Relaxed structures: InTaO4

In InTaO4, one Ta atom in 4 was replaced by Y or Pd. All runs used one cell of 24 atoms, in which the atoms and the lattice relaxed.

Y substituting for Ta in InTaO4 (P2/c), 1 in 4, spin-polarized, relaxed in HSE06:
24
Lattice="-4.7866 0 -5.4073 4.8558 0 -5.2305 -4.8212 -5.911 -0.0884" pbc="T T T"
Ta -2.291 -3.944 -9.378
In 0.061 -0.973 -9.308
O -5.99 -5.217 -8.572
O -1.291 -2.402 -8.571
O -3.442 -3.631 -7.826
O 1.09 -0.796 -7.303
In -4.749 -4.811 -6.791
Y -2.367 -2.056 -6.693
O -6.182 -3.573 -5.867
O -0.91 -0.596 -5.839
O -1.292 -3.631 -5.56
O -8.387 -5.217 -4.991
O 1.425 -2.307 -4.95
O -3.603 -5.17 -4.835
O -3.444 -2.402 -4.815
Ta -2.444 -3.944 -4.008
In 0.026 -1.014 -3.989
O -5.987 -5.17 -3.32
O -1.373 -2.307 -3.028
O -3.408 -3.573 -2.288
O 0.962 -0.596 -2.139
In -4.842 -4.811 -1.364
Ta -2.402 -1.996 -1.374
O -1.038 -0.796 -0.676

Y substituting for Ta in InTaO4 (P2/c), 1 in 4, spin-polarized, relaxed in PBEsol:
24
Lattice="-4.8074 0 -5.3405 4.9304 0 -5.2133 -4.8689 -5.884 -0.0636" pbc="T T T"
Ta -2.336 -3.947 -9.286
In 0.108 -0.992 -9.235
O -5.967 -5.212 -8.465
O -1.255 -2.413 -8.478
O -3.453 -3.612 -7.731
O 1.228 -0.768 -7.337
In -4.757 -4.84 -6.656
Y -2.358 -1.912 -6.628
O -6.223 -3.557 -5.772
O -0.945 -0.565 -5.71
O -1.262 -3.612 -5.524
O -8.486 -5.212 -4.918
O 1.467 -2.322 -4.915
O -3.587 -5.13 -4.806
O -3.46 -2.413 -4.777
Ta -2.379 -3.947 -3.97
In 0.046 -1.004 -3.958
O -6.059 -5.13 -3.237
O -1.375 -2.322 -3.001
O -3.422 -3.557 -2.271
O 1.037 -0.565 -2.205
In -4.889 -4.84 -1.386
Ta -2.419 -1.967 -1.351
O -1.135 -0.768 -0.578

Y substituting for Ta in InTaO4 (P2/c), 1 in 4, spin-polarized, relaxed in r2SCAN:
24
Lattice="-4.7929 0 -5.4082 4.8618 0 -5.2311 -4.8274 -5.914 -0.0886" pbc="T T T"
Ta -2.301 -3.948 -9.364
In 0.06 -0.976 -9.309
O -5.996 -5.229 -8.57
O -1.286 -2.411 -8.568
O -3.46 -3.627 -7.824
O 1.109 -0.792 -7.323
In -4.754 -4.83 -6.773
Y -2.371 -2.002 -6.694
O -6.189 -3.573 -5.86
O -0.931 -0.577 -5.81
O -1.281 -3.627 -5.564
O -8.4 -5.229 -4.995
O 1.424 -2.314 -4.953
O -3.597 -5.176 -4.853
O -3.455 -2.411 -4.819
Ta -2.44 -3.948 -4.024
In 0.026 -1.011 -3.99
O -6.006 -5.176 -3.303
O -1.372 -2.314 -3.027
O -3.414 -3.573 -2.297
O 0.983 -0.577 -2.169
In -4.849 -4.83 -1.384
Ta -2.405 -2.023 -1.374
O -1.057 -0.792 -0.657

Y substituting for Ta in InTaO4 (P2/c), 1 in 4, spin-polarized, relaxed in r2SCAN+D3(BJ)-ATM:
24
Lattice="-4.7849 0 -5.3964 4.8545 0 -5.2203 -4.8197 -5.9025 -0.0881" pbc="T T T"
Ta -2.297 -3.942 -9.343
In 0.061 -0.976 -9.29
O -5.988 -5.223 -8.549
O -1.278 -2.411 -8.546
O -3.457 -3.615 -7.81
O 1.107 -0.787 -7.309
In -4.744 -4.817 -6.757
Y -2.366 -1.992 -6.679
O -6.176 -3.564 -5.846
O -0.93 -0.573 -5.797
O -1.275 -3.615 -5.549
O -8.385 -5.223 -4.986
O 1.421 -2.313 -4.942
O -3.588 -5.173 -4.847
O -3.455 -2.411 -4.813
Ta -2.436 -3.942 -4.016
In 0.026 -1.012 -3.981
O -5.999 -5.173 -3.292
O -1.368 -2.313 -3.021
O -3.412 -3.564 -2.292
O 0.983 -0.573 -2.166
In -4.843 -4.817 -1.382
Ta -2.401 -2.016 -1.371
O -1.055 -0.787 -0.654

Pd substituting for Ta in InTaO4 (P2/c), 1 in 4, spin-polarized, relaxed in HSE06:
24
Lattice="-4.6587 0 -5.1683 4.9579 0 -5.2083 -4.8083 -5.763 0.02" pbc="T T T"
Ta -2.096 -3.846 -9.052
In 0.262 -0.975 -9.08
O -5.721 -5.022 -8.299
O -1.15 -2.257 -8.143
O -3.22 -3.458 -7.427
O 1.349 -0.682 -7.256
In -4.649 -4.751 -6.476
Pd -2.217 -2.021 -6.475
O -1.035 -0.737 -5.683
O 3.834 -0.682 -5.735
O -6.015 -3.48 -5.479
O -1.214 -3.458 -5.523
O 1.516 -2.291 -4.897
O -3.284 -2.257 -4.807
O -3.548 -5.079 -4.662
O -8.33 -5.022 -4.612
Ta -2.338 -3.846 -3.899
In 0.112 -1.073 -3.891
O -5.844 -5.079 -3.081
O -1.291 -2.291 -2.885
O -3.378 -3.48 -2.264
O 1.259 -0.737 -2.099
In -4.744 -4.751 -1.267
Ta -2.367 -1.88 -1.287

Pd substituting for Ta in InTaO4 (P2/c), 1 in 4, spin-polarized, relaxed in PBEsol:
24
Lattice="-4.656 0 -5.1656 4.954 0 -5.2046 -4.805 -5.7762 0.0195" pbc="T T T"
In 0.261 -0.984 -9.074
Ta -2.099 -3.862 -9.047
O -5.715 -5.047 -8.299
O -1.142 -2.274 -8.132
O -3.234 -3.458 -7.433
O 1.35 -0.674 -7.252
In -4.656 -4.769 -6.465
Pd -2.216 -2.018 -6.472
O -1.039 -0.704 -5.664
O 3.828 -0.674 -5.73
O -6.001 -3.471 -5.467
O -1.199 -3.458 -5.51
O 1.514 -2.311 -4.897
O -3.291 -2.274 -4.811
O -3.542 -5.101 -4.662
O -8.327 -5.047 -4.605
Ta -2.334 -3.862 -3.896
In 0.112 -1.084 -3.889
O -5.845 -5.101 -3.076
O -1.29 -2.311 -2.881
O -3.386 -3.471 -2.272
O 1.263 -0.704 -2.114
In -4.731 -4.769 -1.274
Ta -2.365 -1.885 -1.287

Pd substituting for Ta in InTaO4 (P2/c), 1 in 4, spin-polarized, relaxed in r2SCAN:
24
Lattice="-4.6629 0 -5.1784 4.962 0 -5.2181 -4.8125 -5.7707 0.0198" pbc="T T T"
Ta -2.098 -3.859 -9.072
In 0.262 -0.977 -9.097
O -5.728 -5.04 -8.315
O -1.142 -2.267 -8.162
O -3.234 -3.463 -7.453
O 1.353 -0.675 -7.272
In -4.657 -4.76 -6.484
Pd -2.219 -2.015 -6.488
O -1.03 -0.713 -5.685
O 3.833 -0.675 -5.744
O -6.013 -3.477 -5.483
O -1.205 -3.463 -5.523
O 1.514 -2.301 -4.912
O -3.297 -2.267 -4.814
O -3.547 -5.094 -4.673
O -8.336 -5.04 -4.621
Ta -2.341 -3.859 -3.904
In 0.112 -1.081 -3.899
O -5.853 -5.094 -3.084
O -1.289 -2.301 -2.885
O -3.388 -3.477 -2.274
O 1.254 -0.713 -2.113
In -4.743 -4.76 -1.273
Ta -2.369 -1.878 -1.29

Pd substituting for Ta in InTaO4 (P2/c), 1 in 4, spin-polarized, relaxed in r2SCAN+D3(BJ)-ATM:
24
Lattice="-4.6552 0 -5.1705 4.9536 0 -5.21 -4.8044 -5.7585 0.0198" pbc="T T T"
Ta -2.095 -3.853 -9.058
In 0.261 -0.977 -9.083
O -5.719 -5.033 -8.301
O -1.138 -2.263 -8.148
O -3.231 -3.454 -7.442
O 1.352 -0.669 -7.262
In -4.65 -4.748 -6.475
Pd -2.216 -2.009 -6.478
O -1.03 -0.708 -5.675
O 3.826 -0.669 -5.734
O -6 -3.467 -5.473
O -1.2 -3.454 -5.514
O 1.508 -2.3 -4.906
O -3.293 -2.263 -4.808
O -3.541 -5.087 -4.668
O -8.321 -5.033 -4.616
Ta -2.337 -3.853 -3.898
In 0.112 -1.081 -3.893
O -5.844 -5.087 -3.078
O -1.284 -2.3 -2.88
O -3.385 -3.467 -2.272
O 1.254 -0.708 -2.11
In -4.735 -4.748 -1.271
Ta -2.365 -1.872 -1.288
